Relaxed structures: CoPtSi

A uniaxial stress strained CoPtSi along [001]. Positive strain is tensile. Indices refer to the conventional cell of the ordered crystal (P4/nmm). The atoms and the rest of the lattice relaxed, so that the only stress is the imposed one.

CoPtSi (P4/nmm), relaxed in PBEsol (VASP):
{"group": "P4/nmm", "origin": 2, "cell": {"a": 3.554, "c": 5.916}, "sites": [["Co", "2a", 0.25, 0.75, 0], ["Pt", "2c", 0.25, 0.25, 0.6361], ["Si", "2c", 0.25, 0.25, 0.2358]]}

CoPtSi (P4/nmm), -0.75% uniaxial strain along [001], relaxed in r2SCAN (VASP):
{"group": "P4/nmm", "origin": 2, "cell": {"a": 3.586, "c": 5.861}, "sites": [["Co", "2a", 0.25, 0.75, 0], ["Pt", "2c", 0.25, 0.25, 0.6362], ["Si", "2c", 0.25, 0.25, 0.2337]]}

CoPtSi (P4/nmm), -0.75% uniaxial strain along [001], relaxed in PBEsol (VASP):
{"group": "P4/nmm", "origin": 2, "cell": {"a": 3.565, "c": 5.872}, "sites": [["Co", "2a", 0.25, 0.75, 0], ["Pt", "2c", 0.25, 0.25, 0.6371], ["Si", "2c", 0.25, 0.25, 0.2354]]}

CoPtSi (P4/nmm), -1.5% uniaxial strain along [001], relaxed in r2SCAN (VASP):
{"group": "P4/nmm", "origin": 2, "cell": {"a": 3.597, "c": 5.817}, "sites": [["Co", "2a", 0.25, 0.75, 0], ["Pt", "2c", 0.25, 0.25, 0.6372], ["Si", "2c", 0.25, 0.25, 0.2334]]}

CoPtSi (P4/nmm), -1.5% uniaxial strain along [001], relaxed in PBEsol (VASP):
{"group": "P4/nmm", "origin": 2, "cell": {"a": 3.576, "c": 5.827}, "sites": [["Co", "2a", 0.25, 0.75, 0], ["Pt", "2c", 0.25, 0.25, 0.6382], ["Si", "2c", 0.25, 0.25, 0.2349]]}

CoPtSi (P4/nmm), -2.25% uniaxial strain along [001], relaxed in r2SCAN (VASP):
{"group": "P4/nmm", "origin": 2, "cell": {"a": 3.608, "c": 5.773}, "sites": [["Co", "2a", 0.25, 0.75, 0], ["Pt", "2c", 0.25, 0.25, 0.6382], ["Si", "2c", 0.25, 0.25, 0.233]]}

CoPtSi (P4/nmm), -2.25% uniaxial strain along [001], relaxed in PBEsol (VASP):
{"group": "P4/nmm", "origin": 2, "cell": {"a": 3.588, "c": 5.783}, "sites": [["Co", "2a", 0.25, 0.75, 0], ["Pt", "2c", 0.25, 0.25, 0.6393], ["Si", "2c", 0.25, 0.25, 0.2345]]}

CoPtSi (P4/nmm), -2.25% uniaxial strain along [001], other dimensions held, relaxed in r2SCAN (VASP):
{"group": "P4/nmm", "origin": 2, "cell": {"a": 3.576, "c": 5.773}, "sites": [["Co", "2a", 0.25, 0.75, 0], ["Pt", "2c", 0.25, 0.25, 0.6379], ["Si", "2c", 0.25, 0.25, 0.2336]]}

CoPtSi (P4/nmm), -2.25% uniaxial strain along [001], other dimensions held, relaxed in PBEsol (VASP):
{"group": "P4/nmm", "origin": 2, "cell": {"a": 3.554, "c": 5.783}, "sites": [["Co", "2a", 0.25, 0.75, 0], ["Pt", "2c", 0.25, 0.25, 0.6387], ["Si", "2c", 0.25, 0.25, 0.2351]]}
